Relaxed structures: InSb5Te9

The amount of Br in InSb5Te9 was varied, by putting it in place of one Te atom (site 4 of 9) in cells of 30 and 15 atoms. In each cell the atoms and the lattice relaxed.

InSb5Te9 (Cm), relaxed in r2SCAN+D3(BJ) (our DFT code):
{"group": "Cm", "cell": {"a": 20.75, "b": 4.279, "c": 14.182, "beta": 129.24}, "sites": [["In", "2a", 0.1373, 0, 0.4644], ["Sb", "2a", 0.0276, 0.5, 0.8666], ["Sb", "2a", 0.1958, 0, 0.2004], ["Sb", "2a", 0.3031, 0.5, 0.7983], ["Sb", "2a", 0.3633, 0.5, 0.5341], ["Sb", "2a", 0.4686, 0, 0.1322], ["Te", "2a", 0.001, 0, 0.0011], ["Te", "2a", 0.0465, 0, 0.7373], ["Te", "2a", 0.1245, 0.5, 0.5928], ["Te", "2a", 0.1664, 0.5, 0.3394], ["Te", "2a", 0.2132, 0.5, 0.0726], ["Te", "2a", 0.2853, 0, 0.929], ["Te", "2a", 0.3317, 0, 0.664], ["Te", "2a", 0.3803, 0, 0.4034], ["Te", "2a", 0.4556, 0.5, 0.2643]]}

InSb5Te9 (Cm), relaxed in r2SCAN+rVV10 (our DFT code):
{"group": "Cm", "cell": {"a": 20.769, "b": 4.284, "c": 14.193, "beta": 129.26}, "sites": [["In", "2a", 0.3626, 0.5, 0.5354], ["Sb", "2a", 0.0313, 0.5, 0.8678], ["Sb", "2a", 0.1368, 0, 0.4659], ["Sb", "2a", 0.197, 0, 0.2017], ["Sb", "2a", 0.3042, 0.5, 0.7996], ["Sb", "2a", 0.4723, 0, 0.1334], ["Te", "2a", 0.0443, 0, 0.7355], ["Te", "2a", 0.1197, 0.5, 0.5965], ["Te", "2a", 0.1685, 0.5, 0.3361], ["Te", "2a", 0.2148, 0.5, 0.0711], ["Te", "2a", 0.2868, 0, 0.9274], ["Te", "2a", 0.3336, 0, 0.6606], ["Te", "2a", 0.3757, 0, 0.4074], ["Te", "2a", 0.4534, 0.5, 0.2626], ["Te", "2a", 0.4991, 0.5, 0.9989]]}

InSb5Te9 (Cm), relaxed in HSE06+D3(BJ) (our DFT code):
{"group": "Cm", "cell": {"a": 19.895, "b": 4.202, "c": 13.761, "beta": 128.35}, "sites": [["In", "2a", 0.135, 0, 0.4651], ["Sb", "2a", 0.0304, 0.5, 0.8662], ["Sb", "2a", 0.1979, 0, 0.2002], ["Sb", "2a", 0.3008, 0.5, 0.7987], ["Sb", "2a", 0.3654, 0.5, 0.5334], ["Sb", "2a", 0.4663, 0, 0.1322], ["Te", "2a", 0.0011, 0, 0.0014], ["Te", "2a", 0.0519, 0, 0.7359], ["Te", "2a", 0.1193, 0.5, 0.5949], ["Te", "2a", 0.1663, 0.5, 0.339], ["Te", "2a", 0.2183, 0.5, 0.071], ["Te", "2a", 0.28, 0, 0.9303], ["Te", "2a", 0.3317, 0, 0.6646], ["Te", "2a", 0.3858, 0, 0.4026], ["Te", "2a", 0.4497, 0.5, 0.2645]]}

InSb5Te9 (Cm), relaxed in LDA (CP2K):
{"group": "Cm", "cell": {"a": 19.877, "b": 4.267, "c": 13.879, "beta": 127.79}, "sites": [["In", "2a", 0.1344, 0, 0.466], ["Sb", "2a", 0.0305, 0.5, 0.8653], ["Sb", "2a", 0.1982, 0, 0.2007], ["Sb", "2a", 0.3006, 0.5, 0.799], ["Sb", "2a", 0.3654, 0.5, 0.5329], ["Sb", "2a", 0.4669, 0, 0.133], ["Te", "2a", 0.0006, 0, 0.0009], ["Te", "2a", 0.0527, 0, 0.7354], ["Te", "2a", 0.1183, 0.5, 0.5942], ["Te", "2a", 0.1664, 0.5, 0.3394], ["Te", "2a", 0.2192, 0.5, 0.0708], ["Te", "2a", 0.2794, 0, 0.9306], ["Te", "2a", 0.3311, 0, 0.6637], ["Te", "2a", 0.3864, 0, 0.4022], ["Te", "2a", 0.4499, 0.5, 0.2659]]}

Br substituting for Te (site 4 of 9) in InSb5Te9 (Cm), 5.56% Br, relaxed in r2SCAN+D3(BJ) (our DFT code):
30
Lattice="-0.0024 -8.5145 0.0034 -10.4076 -2.131 -0.0391 -1.3135 2.1327 -11.0421" pbc="T T T"
Te -11.629 0.001 -11.065
Te -7.922 -6.389 -10.276
Te -7.907 -2.117 -10.263
Sb -3.143 -0.014 -9.565
Sb -3.139 -4.23 -9.512
Sb -9.653 -8.511 -8.953
Sb -9.44 -4.261 -8.876
Te -4.681 -2.115 -8.189
Te -4.625 -6.383 -8.145
Te -0.925 -4.244 -7.326
Te -0.922 0.006 -7.312
Br -7.511 -8.517 -6.586
Te -7.484 -4.259 -6.601
In -2.647 -6.383 -5.906
In -2.711 -2.13 -5.93
Sb -9.087 -6.317 -5.112
Sb -9.059 -2.208 -5.126
Te -4.129 -4.278 -4.489
Te -4.163 0.019 -4.498
Te -10.721 -4.254 -3.785
Te -10.844 -8.514 -3.724
Te -7.02 -6.382 -2.961
Te -7.026 -2.141 -2.937
Sb -2.441 -8.479 -2.245
Sb -2.316 -4.312 -2.223
Sb -8.544 -8.493 -1.51
Sb -8.513 -4.282 -1.466
Te -3.856 -6.375 -0.781
Te -3.832 -2.133 -0.793
Te -10.37 -6.386 -0.049

Br substituting for Te (site 4 of 9) in InSb5Te9 (Cm), 5.56% Br, relaxed in rVV10 (our DFT code):
30
Lattice="-0.0054 -8.7633 0.0063 -10.2901 -2.197 -0.0919 -1.3535 2.1982 -11.3193" pbc="T T T"
Te -11.546 0 -11.389
Te -7.791 -6.576 -10.575
Te -7.77 -2.178 -10.561
Sb -3.205 -0.011 -9.808
Sb -3.217 -4.353 -9.75
Sb -9.533 -8.76 -9.22
Sb -9.334 -4.386 -9.133
Te -4.727 -6.569 -8.367
Te -4.766 -2.171 -8.395
Te -0.932 -4.366 -7.517
Te -0.926 0.016 -7.503
Br -7.394 -8.766 -6.798
Te -7.326 -4.388 -6.81
In -2.734 -6.568 -6.057
In -2.774 -2.194 -6.079
Sb -8.952 -6.503 -5.287
Sb -8.925 -2.278 -5.297
Te -4.223 -4.394 -4.593
Te -4.25 0.011 -4.609
Te -10.728 -8.763 -3.875
Te -10.604 -4.381 -3.934
Te -6.847 -6.576 -3.075
Te -6.851 -2.206 -3.054
Sb -2.479 -8.721 -2.314
Sb -2.371 -4.44 -2.271
Sb -8.402 -8.747 -1.606
Sb -8.362 -4.41 -1.553
Te -3.926 -6.566 -0.806
Te -3.882 -2.191 -0.824
Te -10.25 -6.576 -0.1

Br substituting for Te (site 4 of 9) in InSb5Te9 (Cm), 5.56% Br, relaxed in r2SCAN+rVV10 (our DFT code):
30
Lattice="-0.0019 -8.5119 0.0045 -10.4186 -2.1297 -0.0362 -1.3121 2.1334 -11.0538" pbc="T T T"
Te -11.639 0.005 -11.073
Te -7.922 -6.386 -10.286
Te -7.911 -2.114 -10.268
Sb -3.147 -0.012 -9.576
Sb -3.143 -4.226 -9.521
Sb -9.66 -8.508 -8.957
Sb -9.445 -4.26 -8.882
Te -4.632 -6.378 -8.152
Te -4.687 -2.111 -8.197
Te -0.925 -4.24 -7.33
Te -0.92 0.008 -7.319
Br -7.516 -8.513 -6.59
Te -7.488 -4.258 -6.605
In -2.647 -6.382 -5.915
In -2.714 -2.128 -5.937
Sb -9.096 -6.314 -5.115
Sb -9.071 -2.205 -5.129
Te -4.132 -4.28 -4.495
Te -4.168 0.021 -4.503
Te -10.731 -4.252 -3.782
Te -10.853 -8.513 -3.723
Te -7.023 -6.377 -2.963
Te -7.031 -2.138 -2.938
Sb -2.442 -8.477 -2.248
Sb -2.316 -4.313 -2.225
Sb -8.549 -8.488 -1.507
Sb -8.521 -4.278 -1.466
Te -3.862 -6.375 -0.779
Te -3.837 -2.135 -0.793
Te -10.381 -6.383 -0.044

Br substituting for Te (site 4 of 9) in InSb5Te9 (Cm), 5.56% Br, relaxed in HSE06+D3(BJ) (our DFT code):
30
Lattice="-0.0026 -8.3586 0.0001 -9.9867 -2.0923 -0.0568 -1.2789 2.0893 -10.8506" pbc="T T T"
Te -7.51 -6.284 -10.113
Te -7.471 -2.072 -10.118
Sb -3.084 -4.159 -9.368
Sb -3.075 -0.019 -9.411
Sb -9.238 -8.36 -8.808
Sb -9.015 -4.174 -8.742
Te -4.558 -6.275 -8.01
Te -4.604 -2.082 -8.035
Te -0.882 -4.162 -7.212
Te -0.903 -0.005 -7.191
Br -7.132 -8.369 -6.51
Te -7.074 -4.181 -6.511
In -2.59 -6.258 -5.809
In -2.647 -2.111 -5.811
Sb -8.675 -6.202 -5.051
Sb -8.669 -2.158 -5.045
Te -4.098 -4.208 -4.406
Te -4.091 0.013 -4.427
Te -10.414 -8.36 -3.671
Te -10.312 -4.18 -3.719
Te -6.625 -6.269 -2.934
Te -6.627 -2.101 -2.913
Sb -2.367 -8.323 -2.203
Sb -2.296 -4.22 -2.166
Sb -8.15 -8.341 -1.509
Sb -8.125 -4.203 -1.459
Te -3.828 -6.265 -0.75
Te -3.809 -2.088 -0.776
Te -9.953 -6.269 -0.079
Te -9.911 -2.098 -0.06

Br substituting for Te (site 4 of 9) in InSb5Te9 (Cm), 5.56% Br, relaxed in LDA (CP2K):
30
Lattice="-0.0053 -8.522 0.0096 -9.954 -2.1365 -0.0906 -1.3118 2.1421 -11.0009" pbc="T T T"
Te -7.503 -6.395 -10.269
Te -7.483 -2.11 -10.262
Sb -3.117 -4.232 -9.491
Sb -3.088 -0.005 -9.538
Sb -9.219 -8.518 -8.945
Sb -9.04 -4.258 -8.867
Te -4.587 -6.386 -8.112
Te -4.624 -2.107 -8.134
Te -0.912 -4.235 -7.29
Te -0.908 0.014 -7.28
Br -7.142 -8.526 -6.623
Te -7.053 -4.266 -6.621
In -2.638 -6.38 -5.883
In -2.673 -2.137 -5.902
Sb -8.667 -6.324 -5.146
Sb -8.645 -2.208 -5.147
Te -4.108 -4.272 -4.479
Te -4.121 0.01 -4.507
Te -10.39 -8.522 -3.77
Te -10.296 -4.26 -3.809
Te -6.579 -6.396 -2.992
Te -6.583 -2.144 -2.977
Sb -2.381 -8.481 -2.243
Sb -2.294 -4.309 -2.199
Sb -8.121 -8.508 -1.56
Sb -8.093 -4.284 -1.517
Te -3.852 -6.383 -0.767
Te -3.798 -2.129 -0.792
Te -9.919 -6.397 -0.104
Te -9.879 -2.137 -0.091

Br substituting for Te (site 4 of 9) in InSb5Te9 (Cm), 11.1% Br, relaxed in r2SCAN+D3(BJ) (our DFT code):
15
Lattice="0 -4.2551 0 10.3942 2.1275 0.0494 1.3225 -2.1275 11.0998" pbc="T T T"
Te 3.845 -2.128 0.794
Sb 8.583 0 1.622
Sb 2.106 -4.255 2.1
Te 7.056 -2.128 2.93
Te 10.8 0 3.755
Br 4.209 -4.255 4.532
In 9.062 -2.128 5.205
Sb 2.618 -2.128 6.056
Te 7.532 0 6.636
Te 1.033 -4.255 7.365
Te 4.755 -2.128 8.134
Sb 9.177 -4.255 8.909
Sb 3.303 -4.255 9.645
Te 7.796 -2.128 10.371
Te 1.464 -2.128 11.089

Br substituting for Te (site 4 of 9) in InSb5Te9 (Cm), 11.1% Br, relaxed in rVV10 (our DFT code):
15
Lattice="0 -4.381 0 10.2938 2.1905 0.1031 1.3658 -2.1905 11.3597" pbc="T T T"
Te 0.136 0 0.004
Te 3.905 -2.19 0.835
Sb 8.427 0 1.697
Sb 2.142 -4.381 2.169
Te 6.892 -2.19 3.042
Te 0.456 -2.19 3.79
Br 4.268 -4.381 4.625
In 8.93 -2.19 5.369
Sb 2.669 -2.19 6.189
Te 7.393 0 6.856
Te 1.084 -4.381 7.529
Te 4.844 -2.19 8.347
Sb 9.108 -4.381 9.155
Sb 3.366 -4.381 9.875
Te 7.704 -2.19 10.653

Br substituting for Te (site 4 of 9) in InSb5Te9 (Cm), 11.1% Br, relaxed in r2SCAN+rVV10 (our DFT code):
15
Lattice="0 -4.2501 0 10.4065 2.125 0.0439 1.3182 -2.125 11.1095" pbc="T T T"
Te 3.858 -2.125 0.795
Sb 8.59 0 1.616
Sb 2.109 -4.25 2.101
Te 7.059 -2.125 2.927
Te 10.812 0 3.753
Br 4.212 -4.25 4.533
In 9.071 -2.125 5.205
Sb 2.617 -2.125 6.059
Te 7.533 0 6.637
Te 1.031 -4.25 7.378
Te 4.759 -2.125 8.137
Sb 9.18 -4.25 8.91
Sb 3.306 -4.25 9.653
Te 7.795 -2.125 10.381
Te 1.459 -2.125 11.097

Br substituting for Te (site 4 of 9) in InSb5Te9 (Cm), 11.1% Br, relaxed in HSE06+D3(BJ) (our DFT code):
15
Lattice="0 -4.1618 0 10.0629 2.0809 0.047 1.2788 -2.0809 10.8901" pbc="T T T"
Te 3.834 -2.081 0.788
Sb 8.267 0 1.55
Sb 2.067 -4.162 2.07
Te 6.76 -2.081 2.874
Te 10.464 0 3.684
Br 4.138 -4.162 4.406
In 8.742 -2.081 5.114
Sb 2.548 -2.081 5.937
Te 7.214 0 6.512
Te 0.98 -4.162 7.259
Te 4.698 -2.081 7.979
Sb 8.871 -4.162 8.755
Sb 3.248 -4.162 9.472
Te 7.44 -2.081 10.194
Te 1.399 -2.081 10.856

Br substituting for Te (site 4 of 9) in InSb5Te9 (Cm), 11.1% Br, relaxed in LDA (CP2K):
15
Lattice="0 -4.2631 0 9.9684 2.1315 0.1098 1.3332 -2.1315 11.0102" pbc="T T T"
Te 3.816 -2.132 0.825
Sb 8.169 0 1.622
Sb 2.079 -4.263 2.124
Te 6.681 -2.132 2.98
Te 10.398 0 3.808
Br 4.149 -4.263 4.466
In 8.665 -2.132 5.211
Sb 2.578 -2.132 5.99
Te 7.168 0 6.622
Te 1.023 -4.263 7.314
Te 4.744 -2.132 8.088
Sb 8.849 -4.263 8.893
Sb 3.264 -4.263 9.565
Te 7.413 -2.132 10.345
Te 1.449 -2.132 10.996
